Relaxed structures: LiHS

One point defect at a time was put into LiHS: H vacancy (site 1 of 2); S vacancy (site 1 of 2); S vacancy (site 2 of 2). The perfect cell has 24 atoms. Its lattice was held, and the atoms relaxed.

LiHS (Pmc21), relaxed in r2SCAN (VASP):
{"group": "Pmc2_1", "cell": {"a": 6.081, "b": 3.921, "c": 7.834}, "sites": [["H", "2a", 0, 0.0039, 0.4343], ["H", "2b", 0.5, 0.1247, 0.4993], ["Li", "4c", 0.2506, 0.4989, 0.7483], ["S", "2a", 0, 0.0007, 0.2629], ["S", "2b", 0.5, 0.4671, 0.4995]]}

LiHS (Pmc21), relaxed in PBEsol (GPAW):
{"group": "Pmc2_1", "cell": {"a": 6.142, "b": 3.87, "c": 7.734}, "sites": [["H", "2a", 0, 0.4999, 0.4381], ["H", "2b", 0.5, 0.3888, 0.001], ["Li", "4c", 0.25, 0.0044, 0.7469], ["S", "2a", 0, 0.4952, 0.2619], ["S", "2b", 0.5, 0.0367, 0.9978]]}

A neutral H vacancy (site 1 of 2) in LiHS (Pmc21), 24-atom cell, spin-polarized, relaxed in r2SCAN (VASP):
23
Lattice="-6.0812 3.9212 0 6.0812 3.9212 0 0 -3.9212 -7.8337" pbc="T T T"
H -3.026 0.483 -7.811
H 3.026 0.483 -7.811
Li -1.511 -1.936 -5.898
Li 1.511 -1.936 -5.898
Li -1.515 1.977 -5.894
Li 1.515 1.977 -5.894
S 0 0.023 -5.841
S 0 3.945 -5.742
H 0 0.01 -4.496
H 0 3.938 -4.392
S -3.043 2.096 -3.921
S 3.043 2.096 -3.921
H -3.037 3.439 -3.892
H 3.037 3.439 -3.892
Li -1.518 1.936 -1.961
Li 1.518 1.936 -1.961
Li -1.507 5.853 -1.967
Li 1.507 5.853 -1.967
S 0 -0.023 -1.854
S 0 3.894 -1.943
H 0 -0.001 -0.51
S -3.034 5.747 -0.009
S 3.034 5.747 -0.009

A neutral H vacancy (site 1 of 2) in LiHS (Pmc21), 24-atom cell, spin-polarized, relaxed in PBEsol (GPAW):
23
Lattice="-6.1423 3.8698 0 6.1423 3.8698 0 0 -3.8698 -7.7341" pbc="T T T"
H -3.072 0.417 -7.732
H 3.072 0.417 -7.732
Li -1.531 -1.913 -5.818
Li 1.531 -1.913 -5.818
Li -1.522 1.949 -5.807
Li 1.522 1.949 -5.807
S 0 0.017 -5.74
S 0 3.895 -5.566
H 0 -0.009 -4.378
H 0 3.903 -4.142
S -3.073 2.087 -3.889
S 3.073 2.087 -3.889
H -3.017 3.448 -3.859
H 3.017 3.448 -3.859
S 0 3.851 -2.177
Li -1.522 1.93 -1.971
Li 1.522 1.93 -1.971
Li -1.516 5.772 -1.988
Li 1.516 5.772 -1.988
S 0 -0.02 -1.775
H 0 -0.012 -0.411
S -3.055 5.649 -0.026
S 3.055 5.649 -0.026

A neutral S vacancy (site 1 of 2) in LiHS (Pmc21), 24-atom cell, relaxed in r2SCAN (VASP):
23
Lattice="-6.0812 3.9212 0 6.0812 3.9212 0 0 -3.9212 -7.8337" pbc="T T T"
H -2.922 0.498 -7.77
H 2.922 0.498 -7.77
S -3.067 1.833 -7.808
S 3.067 1.833 -7.808
Li -4.573 1.961 -5.817
Li -1.535 1.974 -5.839
Li 1.535 1.974 -5.839
Li 4.573 1.961 -5.817
S 0 3.924 -5.753
S 0 0.017 -5.67
H 0 3.893 -4.41
H 0 0.03 -4.319
S -3.032 2.087 -3.831
S 3.032 2.087 -3.831
H -2.9 3.424 -3.809
H 2.9 3.424 -3.809
H 0 0.122 -1.97
Li -1.413 1.737 -1.919
Li 1.413 1.737 -1.919
Li -4.592 2.091 -1.899
Li 4.592 2.091 -1.899
S 0 3.939 -1.802
H 0 3.939 -0.459

A neutral S vacancy (site 1 of 2) in LiHS (Pmc21), 24-atom cell, relaxed in PBEsol (GPAW):
23
Lattice="-6.1423 3.8698 0 6.1423 3.8698 0 0 -3.8698 -7.7341" pbc="T T T"
H -2.951 0.442 -7.684
H 2.951 0.442 -7.684
S -3.086 1.798 -7.72
S 3.086 1.798 -7.72
Li -1.539 1.949 -5.76
Li 1.539 1.949 -5.76
Li -4.608 1.95 -5.749
Li 4.608 1.95 -5.749
S 0 3.884 -5.666
S 0 0.019 -5.575
H 0 3.855 -4.303
H 0 0.01 -4.201
S -3.067 2.072 -3.788
S 3.067 2.072 -3.788
H -2.943 3.429 -3.771
H 2.943 3.429 -3.771
H 0 0.019 -2.006
Li -1.447 1.737 -1.911
Li 1.447 1.737 -1.911
Li -4.675 2.094 -1.888
Li 4.675 2.094 -1.888
S 0 3.863 -1.773
H 0 3.864 -0.409

A neutral S vacancy (site 2 of 2) in LiHS (Pmc21), 24-atom cell, relaxed in r2SCAN (VASP):
23
Lattice="-6.0812 3.9212 0 6.0812 3.9212 0 0 -3.9212 -7.8337" pbc="T T T"
H -3.041 0.564 -7.713
S -3.041 1.907 -7.691
Li -1.519 -1.876 -5.922
Li 1.519 2.045 -5.922
S 0.026 0.069 -5.722
Li -4.484 2.022 -5.65
Li -1.597 2.022 -5.65
S -0.026 3.99 -5.722
H 0.012 0.048 -4.38
H -0.012 3.97 -4.38
H -3.041 1.96 -3.909
S 3.041 2.176 -3.922
H 3.041 3.525 -3.918
Li -4.489 2.005 -2.201
Li -1.593 2.005 -2.201
S 0.027 0.055 -1.924
Li 1.537 2.039 -1.936
Li 4.544 2.039 -1.936
S -0.027 3.976 -1.924
H 0.038 0.05 -0.581
H -0.038 3.971 -0.581
S -3.041 1.907 -0.143
H 3.041 4.486 -0.105

A neutral S vacancy (site 2 of 2) in LiHS (Pmc21), 24-atom cell, relaxed in PBEsol (GPAW):
23
Lattice="-6.1423 3.8698 0 6.1423 3.8698 0 0 -3.8698 -7.7341" pbc="T T T"
H -3.071 0.508 -7.656
S -3.071 1.87 -7.602
Li -1.546 -1.833 -5.841
Li 1.546 2.037 -5.841
S 0.064 0.059 -5.645
Li -4.531 1.952 -5.582
Li -1.611 1.952 -5.582
S -0.064 3.929 -5.645
H 0.019 0.055 -4.282
H -0.019 3.925 -4.282
H -3.071 1.853 -3.865
S 3.071 2.251 -3.88
H 3.071 3.626 -3.873
Li -4.533 1.948 -2.185
Li -1.609 1.948 -2.185
S 0.055 0.052 -1.91
Li 1.555 2.031 -1.934
Li 4.587 2.031 -1.934
S -0.055 3.921 -1.91
H 0.085 0.065 -0.548
H -0.085 3.935 -0.548
S -3.071 1.873 -0.15
H 3.071 4.381 -0.088
